Relaxed structures: Ge2STe

Films of Ge2STe with (010) faces were cut to different thicknesses. Each has the bulk's composition, and bare surfaces. Indices refer to the conventional cell of the ordered crystal (Cm). On the hexagonal axes of the simpler crystal in which S and Te aren't told apart, (010) is of the type {11-20}. The in-plane lattice was held at the bulk's, and all atoms relaxed.

Ge2STe (Cm), relaxed in PBEsol (GPAW):
{"group": "Cm", "cell": {"a": 7.091, "b": 3.976, "c": 6.796, "beta": 109.33}, "sites": [["Ge", "2a", 0.0115, 0, 0.026], ["Ge", "2a", 0.4968, 0, 0.4717], ["S", "2a", 0.2076, 0.5, 0.2393], ["Te", "2a", 0.2211, 0, 0.742]]}

The (010) surface of Ge2STe (Cm), 6.0 Å film, relaxed in PBEsol (GPAW):
12
Lattice="6.7964 0.0029 0 -2.3503 6.6899 0 0 0 16.9819" pbc="T T F"
Te 3.422 4.781 6.418
Ge 3.023 0.006 6.656
Ge -1.148 3.533 6.659
S 1.252 1.352 6.764
Te 4.614 1.573 8.491
Ge 2.221 3.138 8.491
S -0.037 4.962 8.491
Ge -2.224 6.525 8.491
S 1.252 1.352 10.218
Ge 3.023 0.006 10.325
Ge -1.148 3.533 10.323
Te 3.422 4.781 10.564

The (010) surface of Ge2STe (Cm), 6.0 Å film, relaxed in LDA (CP2K):
12
Lattice="6.7386 -0.0092 0 -2.3423 6.7416 0 0 0 16.9819" pbc="T T F"
Te 3.39 4.782 6.424
Ge 2.981 0.03 6.653
Ge -1.126 3.564 6.667
S 1.231 1.317 6.771
Te 4.585 1.594 8.491
Ge 2.188 3.207 8.491
S -0.036 5 8.491
Ge -2.231 6.578 8.491
S 1.231 1.317 10.211
Ge 2.981 0.03 10.329
Ge -1.126 3.564 10.315
Te 3.39 4.782 10.558

The (010) surface of Ge2STe (Cm), 8.0 Å film, relaxed in PBEsol (GPAW):
16
Lattice="6.7964 0.0029 0 -2.3503 6.6899 0 0 0 18.9728" pbc="T T F"
Te 3.408 4.875 6.332
S 1.206 1.45 6.691
Ge -1.081 3.401 6.704
Ge 0.744 6.602 6.705
Ge 2.082 3.289 8.171
Ge -2.274 6.613 8.221
S 0.002 4.86 8.339
Te 4.561 1.525 8.443
Te 3.386 4.87 10.53
S 1.178 1.515 10.634
Ge -1.099 3.268 10.752
Ge 0.907 6.634 10.802
Ge 0.094 0.056 12.269
Ge 1.919 3.257 12.268
S 0.031 4.795 12.281
Te 4.583 1.53 12.64

The (010) surface of Ge2STe (Cm), 8.0 Å film, relaxed in LDA (CP2K):
16
Lattice="6.7386 -0.0092 0 -2.3423 6.7416 0 0 0 18.9728" pbc="T T F"
Te 3.385 4.886 6.359
S 1.202 1.423 6.73
Ge -1.081 3.442 6.723
Ge 0.708 6.665 6.722
Ge 2.041 3.339 8.193
Ge -2.269 6.69 8.24
Te 4.528 1.514 8.437
S 0.002 4.872 8.352
Te 3.357 4.885 10.536
S 1.174 1.501 10.621
Ge -1.098 3.319 10.733
Ge 0.87 6.71 10.78
S 0.031 4.794 12.243
Ge 0.09 0.071 12.25
Ge 1.879 3.294 12.251
Te 4.556 1.515 12.614

The (010) surface of Ge2STe (Cm), 10.0 Å film, relaxed in PBEsol (GPAW):
20
Lattice="6.7964 0.0029 0 -2.3503 6.6899 0 0 0 20.9637" pbc="T T F"
Te 3.406 4.829 6.414
Ge -1.102 3.507 6.686
Ge 0.697 6.626 6.673
S 1.229 1.351 6.752
Ge 2.139 3.224 8.339
Te 4.592 1.566 8.438
S -0.016 4.92 8.427
Ge -2.228 6.585 8.402
Ge 3.099 0.046 10.482
S 1.229 1.359 10.482
Ge -1.159 3.441 10.482
Te 3.367 4.786 10.482
Te 4.592 1.566 12.526
S -0.016 4.92 12.537
Ge 2.139 3.224 12.625
Ge -2.228 6.585 12.562
S 1.229 1.351 14.212
Ge -1.102 3.507 14.278
Ge 0.697 6.626 14.291
Te 3.406 4.829 14.55

The (010) surface of Ge2STe (Cm), 10.0 Å film, relaxed in LDA (CP2K):
20
Lattice="6.7386 -0.0092 0 -2.3423 6.7416 0 0 0 20.9637" pbc="T T F"
Te 3.377 4.83 6.428
Ge -1.09 3.532 6.705
Ge 0.668 6.695 6.693
S 1.217 1.309 6.774
Te 4.565 1.574 8.446
Ge 2.092 3.295 8.358
S -0.015 4.936 8.439
Ge -2.237 6.655 8.402
Ge 3.06 0.069 10.482
S 1.213 1.332 10.482
Ge -1.128 3.492 10.482
Te 3.334 4.792 10.482
Te 4.565 1.574 12.518
S -0.015 4.936 12.525
Ge 2.092 3.295 12.606
Ge -2.237 6.655 12.562
S 1.217 1.309 14.189
Ge -1.09 3.532 14.259
Ge 0.668 6.695 14.271
Te 3.377 4.83 14.536

The (010) surface of Ge2STe (Cm), 11.9 Å film, relaxed in PBEsol (GPAW):
24
Lattice="6.7964 0.0029 0 -2.3503 6.6899 0 0 0 22.9547" pbc="T T F"
Te 3.41 4.867 6.307
S 1.212 1.425 6.649
Ge -1.094 3.409 6.679
Ge 0.744 6.61 6.673
Ge 2.098 3.266 8.152
Ge -2.262 6.616 8.215
S 0 4.863 8.314
Te 4.562 1.528 8.438
Te 3.386 4.858 10.453
S 1.192 1.478 10.568
Ge -1.08 3.361 10.696
Ge 0.806 6.643 10.686
Ge 0.095 0.016 12.259
Ge 1.981 3.298 12.269
S 0.017 4.823 12.386
Te 4.561 1.513 12.501
Te 3.387 4.873 14.517
S 1.175 1.518 14.64
Ge -1.087 3.271 14.74
Ge 0.922 6.611 14.803
Ge 0.081 0.064 16.276
Ge 1.919 3.265 16.281
S 0.036 4.77 16.306
Te 4.585 1.522 16.648

The (010) surface of Ge2STe (Cm), 11.9 Å film, relaxed in LDA (CP2K):
24
Lattice="6.7386 -0.0092 0 -2.3423 6.7416 0 0 0 22.9547" pbc="T T F"
Te 3.385 4.87 6.35
S 1.202 1.386 6.706
Ge -1.09 3.446 6.719
Ge 0.703 6.673 6.703
Ge 2.063 3.326 8.197
S -0.001 4.871 8.349
Ge -2.259 6.688 8.252
Te 4.526 1.513 8.449
Te 3.355 4.869 10.473
S 1.182 1.453 10.573
Ge -1.069 3.426 10.694
Ge 0.778 6.724 10.672
Ge 0.102 0.055 12.261
Ge 1.95 3.353 12.282
S 0.011 4.824 12.382
Te 4.526 1.499 12.482
Te 3.354 4.884 14.506
S 1.17 1.501 14.606
Ge -1.088 3.318 14.703
Ge 0.891 6.697 14.757
Ge 0.081 0.075 16.235
S 0.031 4.757 16.248
Ge 1.874 3.303 16.252
Te 4.556 1.5 16.605
